Ga2Al5P7 (R3m)

Ga2Al5P7 was built from Ga2Al5As7 (R3m; itself made from AlAs by substitution) by replacing As by P.

We optimised the atoms and lattice with plane-wave r2SCAN in our DFT code, keeping the symmetry. We then ran the hybrid HSE06 (our DFT code) on the result.

Computing times, on virtual CPUs of a shared AMD EPYC server
Method | k-points | One run
r2SCAN (our DFT code) | 7×7×7 | 2.1 min on 1 CPU
revTPSS (VASP) | 7×7×7 | not given
HSE06 (our DFT code) | 4×4×4 | 81 s on 2 CPUs
DD-RSH-CAM+SOC (our DFT code) | 4×4×4 | 3.9 min on 8 CPUs
One run is the wall time to compute the 14-atom cell from scratch, at fixed geometry with those k-points, plus any analysis of its bands, orbitals and charges, which differs between methods. One run of DD-RSH-CAM+SOC (our DFT code) leaves out the run for its permittivity.

The formation energy's elemental references include orthorhombic P. For the thermal conductivity, force constants were fitted to randomly displaced supercells, with k-meshes of their own, for the phonons' Boltzmann equation with three-phonon, four-phonon and isotope scattering. The crystal is perfect, ordered and at its 0 K volume, and conduction and scattering by electrons are left out. With r2SCAN or PBEsol, half of about 90 measured crystals came within a fifth and nine in ten within a factor of 2, not counting the softest and most anharmonic, for which no value is given. A random alloy can conduct several times less than an ordered one, and tens of times less if its masses differ widely. A learned potential lacks long-range dipole forces, and is typically 10 to 25% from DFT.

Method | Band gap (eV) | Formation energy (eV/atom) | Volume per atom (Å³) | Mean lattice thermal conductivity at 300 K (W/(m K))
r2SCAN | 1.75 | −0.684 | 20.47 | 51.2
HSE06 | 2.11 | n/a | n/a | n/a

In r2SCAN the gap is indirect; the valence edge is mainly P p; the conduction edge is mainly Al p and P s.

At 0 K, r2SCAN finds no imaginary vibration at the zone centre.

The crystal is trigonal (R3m). Its primitive cell in POSCAR format:
Ga2Al5P7
1.0
3.8692 0 0
-1.9346 -3.3508 0
0 2.2339 -22.1084
Al Ga P
5 2 7
Direct
0.0002 0.0004 0.0006
0.1427 0.2854 0.4281
0.857 0.7141 0.5711
0.5714 0.1428 0.7143
0.2858 0.5716 0.8574
0.7144 0.4288 0.1433
0.4284 0.8569 0.2853
0.6787 0.3574 0.0362
0.3929 0.7857 0.1786
0.107 0.214 0.321
0.8213 0.6425 0.4638
0.5357 0.0713 0.607
0.25 0.5001 0.7501
0.9644 0.9289 0.8933